Relaxed structures: ZrTi2GeO8

Films of ZrTi2GeO8 were cut with (010) or (100) faces. Each has the bulk's composition, and bare surfaces. Indices refer to the conventional cell of the ordered crystal (Cmm2). The in-plane lattice was held at the bulk's, and all atoms relaxed.

ZrTi2GeO8 (Cmm2), relaxed in HSE06:
{"group": "Cmm2", "cell": {"a": 6.467, "b": 6.559, "c": 6.027}, "sites": [["Ge", "2a", 0, 0, 0.2545], ["O", "4d", 0.1992, 0.5, 0.7341], ["O", "4d", 0.2049, 0.5, 0.265], ["O", "4e", 0, 0.1825, 0.0093], ["O", "4e", 0, 0.1924, 0.4952], ["Ti", "2a", 0, 0, 0.7406], ["Ti", "2b", 0, 0.5, 0.4969], ["Zr", "2b", 0, 0.5, 0.0009]]}

ZrTi2GeO8 (Cmm2), relaxed in r2SCAN+rVV10:
{"group": "Cmm2", "cell": {"a": 6.47, "b": 6.556, "c": 6.04}, "sites": [["Ge", "2a", 0, 0, 0.255], ["O", "4d", 0.1998, 0.5, 0.734], ["O", "4d", 0.2064, 0.5, 0.2645], ["O", "4e", 0, 0.1829, 0.0099], ["O", "4e", 0, 0.1932, 0.4947], ["Ti", "2a", 0, 0, 0.7415], ["Ti", "2b", 0, 0.5, 0.4967], ["Zr", "2b", 0, 0.5, 0.0006]]}

The (010) surface of ZrTi2GeO8 (Cmm2), 9.9 Å film, relaxed in HSE06:
36
Lattice="6.0266 0 0 0 6.4671 0 0 0 22.1094" pbc="T T F"
O 3.045 3.234 6.581
O 5.982 3.234 6.587
Ti 1.513 3.234 7.501
O 4.421 1.252 7.635
O 4.421 5.215 7.635
O 1.608 1.231 7.652
Ge 4.481 3.234 7.738
O 1.608 5.236 7.652
Zr 6.021 0 7.849
Ti 3.019 0 7.979
O 5.909 3.234 8.998
O 3.101 3.234 9.108
O 3.055 0 9.806
O 5.986 0 9.836
Ti 1.515 0 11.055
Ge 4.505 0 11.055
O 4.472 1.845 11.055
O 1.604 1.895 11.055
Zr 0.009 3.234 11.055
Ti 3.049 3.234 11.055
O 1.604 4.572 11.055
O 4.472 4.622 11.055
O 3.055 0 12.303
O 5.986 0 12.274
O 3.101 3.234 13.002
O 5.909 3.234 13.112
Ti 3.019 0 14.131
Zr 6.021 0 14.261
Ge 4.481 3.234 14.371
O 1.608 1.231 14.457
O 4.421 1.252 14.474
O 1.608 5.236 14.457
O 4.421 5.215 14.474
Ti 1.513 3.234 14.608
O 3.045 3.234 15.528
O 5.982 3.234 15.523

The (010) surface of ZrTi2GeO8 (Cmm2), 9.9 Å film, relaxed in PBEsol:
36
Lattice="6.0288 0 0 0 6.4887 0 0 0 22.1094" pbc="T T F"
O 3.042 3.244 6.559
O 5.983 3.244 6.569
Ti 1.509 3.244 7.498
O 1.609 1.239 7.643
O 4.424 1.257 7.623
O 1.609 5.25 7.643
O 4.424 5.231 7.623
Ge 4.479 3.244 7.729
Zr 6.026 0 7.848
Ti 3.017 0 7.971
O 5.916 3.244 8.998
O 3.086 3.244 9.101
O 3.056 0 9.803
O 5.989 0 9.831
Ti 1.518 0 11.055
Ge 4.507 0 11.055
O 1.61 1.901 11.055
O 4.477 1.858 11.055
Zr 0.022 3.244 11.055
Ti 3.056 3.244 11.055
O 1.61 4.588 11.055
O 4.477 4.631 11.055
O 3.056 0 12.306
O 5.989 0 12.279
O 3.086 3.244 13.008
O 5.916 3.244 13.111
Ti 3.017 0 14.138
Zr 6.026 0 14.261
Ge 4.479 3.244 14.381
O 1.609 1.239 14.467
O 4.424 1.257 14.487
O 1.609 5.25 14.467
O 4.424 5.231 14.487
Ti 1.509 3.244 14.612
O 5.983 3.244 15.54
O 3.042 3.244 15.551

The (010) surface of ZrTi2GeO8 (Cmm2), 9.9 Å film, relaxed in r2SCAN:
36
Lattice="6.045 0 0 0 6.4873 0 0 0 22.1094" pbc="T T F"
O 3.058 3.244 6.563
O 5.994 3.244 6.569
Ti 1.515 3.244 7.491
O 1.613 1.24 7.648
O 4.436 1.263 7.627
O 1.613 5.248 7.648
O 4.436 5.224 7.627
Ge 4.493 3.244 7.727
Zr 6.04 0 7.841
Ti 3.028 0 7.973
O 5.923 3.244 8.992
O 3.11 3.244 9.1
O 3.07 0 9.805
O 6 0 9.832
Ti 1.519 0 11.055
Ge 4.519 0 11.055
O 4.488 1.847 11.055
O 1.611 1.901 11.055
Zr 0.012 3.244 11.055
Ti 3.061 3.244 11.055
O 1.611 4.586 11.055
O 4.488 4.641 11.055
O 3.07 0 12.305
O 6 0 12.278
O 3.11 3.244 13.009
O 5.923 3.244 13.118
Ti 3.028 0 14.137
Zr 6.04 0 14.269
Ge 4.493 3.244 14.382
O 1.613 1.24 14.462
O 4.436 1.263 14.482
O 1.613 5.248 14.462
O 4.436 5.224 14.482
Ti 1.515 3.244 14.619
O 3.058 3.244 15.547
O 5.994 3.244 15.54

The (010) surface of ZrTi2GeO8 (Cmm2), 9.9 Å film, relaxed in r2SCAN+rVV10:
36
Lattice="6.0395 0 0 0 6.4704 0 0 0 22.1094" pbc="T T F"
O 3.054 3.235 6.568
O 5.987 3.235 6.575
Ti 1.514 3.235 7.498
O 4.431 1.263 7.637
O 4.431 5.208 7.637
O 1.612 1.238 7.66
Ge 4.488 3.235 7.733
O 1.612 5.232 7.66
Zr 6.034 0 7.845
Ti 3.026 0 7.981
O 5.919 3.235 8.996
O 3.104 3.235 9.103
O 3.068 0 9.808
O 5.994 0 9.833
Ti 1.516 0 11.055
Ge 4.515 0 11.055
O 4.484 1.843 11.055
O 1.612 1.895 11.055
Zr 0.015 3.235 11.055
Ti 3.061 3.235 11.055
O 1.612 4.575 11.055
O 4.484 4.628 11.055
O 3.068 0 12.301
O 5.994 0 12.276
O 3.104 3.235 13.007
O 5.919 3.235 13.113
Ti 3.026 0 14.129
Zr 6.034 0 14.265
O 1.612 1.238 14.45
Ge 4.488 3.235 14.377
O 1.612 5.232 14.45
O 4.431 1.263 14.473
O 4.431 5.208 14.473
Ti 1.514 3.235 14.611
O 3.054 3.235 15.542
O 5.987 3.235 15.534

The (100) surface of ZrTi2GeO8 (Cmm2), 9.7 Å film, relaxed in HSE06:
36
Lattice="6.5592 0 0 0 6.0266 0 0 0 22.1485" pbc="T T F"
O 0 1.603 6.595
O 0 4.412 6.593
Ti 0 3.013 7.673
O 2.104 3.065 7.661
O 4.455 3.065 7.661
O 2.13 5.957 7.694
O 4.43 5.957 7.694
Zr 0 6.009 7.752
Ti 3.28 1.551 7.941
Ge 3.28 4.5 7.944
O 0 1.573 9.17
O 0 4.465 9.23
O 3.28 1.599 9.732
O 3.28 4.45 9.756
Zr 3.28 0.009 11.074
Ti 0 1.534 11.074
O 1.345 3.019 11.074
O 5.214 3.019 11.074
Ti 3.28 3.071 11.074
Ge 0 4.499 11.074
O 1.245 5.992 11.074
O 5.314 5.992 11.074
O 3.28 1.599 12.417
O 3.28 4.45 12.392
O 0 4.465 12.918
O 0 1.573 12.978
Ti 3.28 1.551 14.208
Ge 3.28 4.5 14.205
Zr 0 6.009 14.396
Ti 0 3.013 14.475
O 2.104 3.065 14.487
O 4.455 3.065 14.487
O 2.13 5.957 14.455
O 4.43 5.957 14.455
O 0 1.603 15.553
O 0 4.412 15.555

The (100) surface of ZrTi2GeO8 (Cmm2), 9.7 Å film, relaxed in PBEsol:
36
Lattice="6.569 0 0 0 6.0288 0 0 0 22.1485" pbc="T T F"
O 0 1.604 6.575
O 0 4.424 6.577
O 2.097 3.061 7.646
O 4.472 3.061 7.646
Ti 0 3.019 7.669
Zr 0 6.02 7.744
O 2.126 5.965 7.676
O 4.443 5.965 7.676
Ti 3.285 1.547 7.932
Ge 3.285 4.5 7.928
O 0 1.58 9.164
O 0 4.462 9.217
O 3.285 1.6 9.731
O 3.285 4.455 9.752
Zr 3.285 0.013 11.074
Ti 0 1.523 11.074
O 1.349 3.01 11.074
O 5.22 3.01 11.074
Ti 3.285 3.07 11.074
Ge 0 4.489 11.074
O 1.249 5.991 11.074
O 5.32 5.991 11.074
O 3.285 1.6 12.418
O 3.285 4.455 12.397
O 0 4.462 12.931
O 0 1.58 12.984
Ti 3.285 1.547 14.216
Ge 3.285 4.5 14.22
Zr 0 6.02 14.405
Ti 0 3.019 14.479
O 2.097 3.061 14.503
O 4.472 3.061 14.503
O 2.126 5.965 14.472
O 4.443 5.965 14.472
O 0 1.604 15.573
O 0 4.424 15.572

The (100) surface of ZrTi2GeO8 (Cmm2), 9.7 Å film, relaxed in r2SCAN:
36
Lattice="6.5749 0 0 0 6.045 0 0 0 22.1485" pbc="T T F"
O 0 1.608 6.574
O 0 4.43 6.571
Ti 0 3.025 7.664
O 2.104 3.078 7.653
O 4.471 3.078 7.653
Zr 0 6.029 7.739
O 2.131 5.971 7.685
O 4.444 5.971 7.685
Ti 3.287 1.554 7.928
Ge 3.287 4.513 7.935
O 0 1.581 9.163
O 0 4.476 9.226
O 3.287 1.604 9.728
O 3.287 4.465 9.747
Zr 3.287 0.01 11.074
Ti 0 1.533 11.074
O 1.347 3.03 11.074
O 5.228 3.03 11.074
Ti 3.287 3.08 11.074
Ge 0 4.508 11.074
O 1.247 6.004 11.074
O 5.328 6.004 11.074
O 3.287 1.604 12.42
O 3.287 4.465 12.402
O 0 4.476 12.923
O 0 1.581 12.985
Ti 3.287 1.554 14.22
Ge 3.287 4.513 14.214
Zr 0 6.029 14.409
Ti 0 3.025 14.485
O 2.104 3.078 14.496
O 4.471 3.078 14.496
O 2.131 5.971 14.464
O 4.444 5.971 14.464
O 0 1.608 15.575
O 0 4.43 15.577

The (100) surface of ZrTi2GeO8 (Cmm2), 9.7 Å film, relaxed in r2SCAN+rVV10:
36
Lattice="6.5563 0 0 0 6.0395 0 0 0 22.1485" pbc="T T F"
O 0 1.607 6.579
O 0 4.428 6.576
Ti 0 3.024 7.669
O 2.095 3.076 7.66
O 4.461 3.076 7.66
Zr 0 6.025 7.746
O 2.125 5.966 7.693
O 4.432 5.966 7.693
Ti 3.278 1.552 7.932
Ge 3.278 4.508 7.941
O 0 1.582 9.167
O 0 4.47 9.228
O 3.278 1.603 9.73
O 3.278 4.461 9.749
Zr 3.278 0.01 11.074
Ti 0 1.528 11.074
O 1.342 3.027 11.074
O 5.214 3.027 11.074
Ti 3.278 3.077 11.074
Ge 0 4.499 11.074
O 1.243 5.996 11.074
O 5.313 5.996 11.074
O 3.278 1.603 12.418
O 3.278 4.461 12.399
O 0 4.47 12.92
O 0 1.582 12.982
Ti 3.278 1.552 14.216
Ge 3.278 4.508 14.208
Zr 0 6.025 14.403
Ti 0 3.024 14.479
O 2.095 3.076 14.488
O 4.461 3.076 14.488
O 2.125 5.966 14.455
O 4.432 5.966 14.455
O 0 1.607 15.57
O 0 4.428 15.573
